Relaxed structures: CaPbTi2O6

In CaPbTi2O6, every Ca atom was replaced by Sr, Sn or Ba. Each began in the structure of CaPbTi2O6, and the atoms and the lattice relaxed within its symmetry.

CaPbTi2O6 (P4mm), relaxed in PBE (VASP):
{"group": "P4mm", "cell": {"a": 5.382, "c": 4.63}, "sites": [["Ca", "1b", 0.5, 0.5, 0.8235], ["O", "2c", 0, 0.5, 0.0262], ["O", "4d", 0.2519, 0.2519, 0.517], ["Pb", "1a", 0, 0, 0.8613], ["Ti", "2c", 0, 0.5, 0.4071]]}

SrPbTi2O6 (P4mm), relaxed in PBE (VASP):
{"group": "P4mm", "cell": {"a": 5.535, "c": 4.195}, "sites": [["O", "2c", 0, 0.5, 0.9964], ["O", "4d", 0.2525, 0.2525, 0.4949], ["Pb", "1a", 0, 0, 0.877], ["Sr", "1b", 0.5, 0.5, 0.9213], ["Ti", "2c", 0, 0.5, 0.4245]]}

SrPbTi2O6 (P4mm), held on the lattice of CaPbTi2O6, relaxed in PBE (VASP):
{"group": "P4mm", "cell": {"a": 5.382, "c": 4.63}, "sites": [["O", "2c", 0, 0.5, 0.0229], ["O", "4d", 0.2512, 0.2512, 0.5077], ["Pb", "1a", 0, 0, 0.8504], ["Sr", "1b", 0.5, 0.5, 0.8815], ["Ti", "2c", 0, 0.5, 0.4057]]}
